Relaxed structures: Mn23C6

In Mn23C6, one Mn atom in 23 (3-fold site) was replaced by Li, Cd or Au. All runs used one cell of 29 atoms, in which the atoms and the lattice relaxed.

Li substituting for Mn (3-fold site) in Mn23C6 (Fm-3m), 1 in 23, spin-polarized, relaxed in PBEsol (doubtful):
{"group": "R3m", "cell": {"a": 7.245, "c": 17.657}, "sites": [["C", "9b", 0.0359, 0.5179, 0.2407], ["C", "9b", 0.1811, 0.3623, 0.0912], ["Li", "3a", 0, 0, 0.3775], ["Mn", "3a", 0, 0, 0.0034], ["Mn", "3a", 0, 0, 0.2418], ["Mn", "3a", 0, 0, 0.6178], ["Mn", "3a", 0, 0, 0.7497], ["Mn", "9b", 0.0237, 0.5118, 0.1264], ["Mn", "9b", 0.1107, 0.5553, 0.5564], ["Mn", "9b", 0.1753, 0.3506, 0.2065], ["Mn", "9b", 0.2205, 0.4409, 0.78], ["Mn", "18c", 0.0015, 0.3318, 0.6677]]}

Cd substituting for Mn (3-fold site) in Mn23C6 (Fm-3m), 1 in 23, spin-polarized, relaxed in PBEsol (doubtful):
{"group": "R3m", "cell": {"a": 7.357, "c": 17.762}, "sites": [["C", "9b", 0.0371, 0.5186, 0.2407], ["C", "9b", 0.1735, 0.3471, 0.0934], ["Cd", "3a", 0, 0, 0.3645], ["Mn", "3a", 0, 0, 0.0057], ["Mn", "3a", 0, 0, 0.2273], ["Mn", "3a", 0, 0, 0.6192], ["Mn", "3a", 0, 0, 0.7514], ["Mn", "9b", 0.0178, 0.5089, 0.1274], ["Mn", "9b", 0.1101, 0.2203, 0.8913], ["Mn", "9b", 0.1777, 0.3555, 0.2065], ["Mn", "9b", 0.2201, 0.4402, 0.7815], ["Mn", "18c", 0.0123, 0.334, 0.6683]]}

Cd substituting for Mn (3-fold site) in Mn23C6 (Fm-3m), 1 in 23, spin-polarized, relaxed in r2SCAN (doubtful):
{"group": "R3m", "cell": {"a": 7.705, "c": 18.417}, "sites": [["C", "9b", 0.0445, 0.5222, 0.2409], ["C", "9b", 0.168, 0.3359, 0.0933], ["Cd", "3a", 0, 0, 0.3634], ["Mn", "3a", 0, 0, 0.0095], ["Mn", "3a", 0, 0, 0.2279], ["Mn", "3a", 0, 0, 0.6196], ["Mn", "3a", 0, 0, 0.7549], ["Mn", "9b", 0.0271, 0.5136, 0.1253], ["Mn", "9b", 0.099, 0.5495, 0.5581], ["Mn", "9b", 0.1784, 0.3569, 0.2059], ["Mn", "9b", 0.2163, 0.4326, 0.782], ["Mn", "18c", 0.0036, 0.3473, 0.3347]]}

Au substituting for Mn (3-fold site) in Mn23C6 (Fm-3m), 1 in 23, spin-polarized, relaxed in PBEsol (doubtful):
{"group": "R3m", "cell": {"a": 7.354, "c": 17.726}, "sites": [["Au", "3a", 0, 0, 0.3672], ["C", "9b", 0.036, 0.518, 0.2412], ["C", "9b", 0.1733, 0.3466, 0.0936], ["Mn", "3a", 0, 0, 0.0047], ["Mn", "3a", 0, 0, 0.2296], ["Mn", "3a", 0, 0, 0.6184], ["Mn", "3a", 0, 0, 0.7514], ["Mn", "9b", 0.0179, 0.509, 0.1276], ["Mn", "9b", 0.1097, 0.2194, 0.8903], ["Mn", "9b", 0.177, 0.3541, 0.2067], ["Mn", "9b", 0.2204, 0.4407, 0.7813], ["Mn", "18c", 0.0097, 0.3348, 0.6677]]}

Au substituting for Mn (3-fold site) in Mn23C6 (Fm-3m), 1 in 23, spin-polarized, relaxed in r2SCAN (doubtful):
{"group": "R3m", "cell": {"a": 7.706, "c": 18.398}, "sites": [["Au", "3a", 0, 0, 0.3644], ["C", "9b", 0.0027, 0.5014, 0.7599], ["C", "9b", 0.0452, 0.5226, 0.2409], ["Mn", "3a", 0, 0, 0.0095], ["Mn", "3a", 0, 0, 0.23], ["Mn", "3a", 0, 0, 0.6196], ["Mn", "3a", 0, 0, 0.755], ["Mn", "9b", 0.0273, 0.5136, 0.1249], ["Mn", "9b", 0.0995, 0.5497, 0.5577], ["Mn", "9b", 0.1788, 0.3575, 0.2055], ["Mn", "9b", 0.2165, 0.433, 0.7826], ["Mn", "18c", 0.0036, 0.3452, 0.3345]]}
